Trigonal PbZn4SSe4 from first principles

PbZn4SSe4 was built from PbCd4SSe4 (R3m; itself made from CdSe by substitution) by replacing Cd by Zn.

r2SCAN: meta-GGA DFT (VASP), gave the structure
PBEsol: plane-wave DFT (VASP), relaxed for itself
MACE-MPA-0: machine-learned potential, relaxed for itself

Computing times, on virtual CPUs of a shared AMD EPYC server
Method | k-points | One run
r2SCAN (VASP) | 9×9×9 | 4.6 min on 16 CPUs
PBEsol (VASP) | 9×9×9 | 2.6 min on 4 CPUs
HSE06 (VASP) | 8×8×8 | 3 h on 16 CPUs
MACE-MPA-0 | n/a | under 1 s on 1 CPU
One run is the wall time to compute the 10-atom cell from scratch, at fixed geometry with those k-points, plus any analysis of its bands, orbitals and charges, which differs between methods. HSE06 (VASP) takes its exact exchange from every second k-point along each axis.

A machine-learned potential finds that this structure, once disturbed, distorts and gains at least 128 meV per atom. The formation energy's elemental references include the S8 molecule. The density of states is a broadened average over interpolated bands, and can be 20% or more from the value at the Fermi level itself.

The crystal is trigonal (R3m). Its primitive cell in fractional coordinates:
a, b, c = 3.817, 3.817, 16.06 Å; α, β, γ = 90°, 96.82°, 120°
S 0.4085 0.7043 0.1128
Se 0.6221 0.311 0.9331
Se 0.7827 0.8913 0.674
Se 0.992 0.496 0.488
Se 0.1978 0.0989 0.2968
Zn 0.0151 0.0075 0.0226
Zn 0.3874 0.1937 0.581
Zn 0.593 0.7965 0.3895
Zn 0.7999 0.3999 0.1998
Pb 0.2015 0.6007 0.8022

Property | Method and value
Formation energy (eV/atom) | r2SCAN gives −0.542, PBEsol gives −0.430, MACE-MPA-0 gives −0.427
Volume per atom (Å³) | r2SCAN gives 20.07, PBEsol gives 19.52, MACE-MPA-0 gives 20.62
Density of states at E_F (states/eV per atom) | r2SCAN gives 0.08, PBEsol gives 0.12

It has no band gap in r2SCAN. It has none in HSE06 either.

At 0 K, MACE-MPA-0 finds it unstable, with imaginary vibration at the zone centre (down to 93i cm⁻¹).